Relaxed structures: Au2InBi2

In Au2InBi2, every Au atom was replaced by Co, Cu or Ag. Each began in the structure of Au2InBi2, and the atoms and the lattice relaxed within its symmetry.

Cu2InBi2 (P21/m), held on the lattice of Au2InBi2, relaxed in PBEsol (GPAW):
{"group": "P2_1/m", "cell": {"a": 5.809, "b": 4.521, "c": 9.783, "beta": 90.6}, "sites": [["Bi", "2e", 0.2413, 0.25, 0.9924], ["Bi", "2e", 0.4342, 0.25, 0.6104], ["Cu", "2e", 0.0628, 0.75, 0.4402], ["Cu", "2e", 0.1815, 0.75, 0.1681], ["In", "2e", 0.0923, 0.25, 0.3021]]}
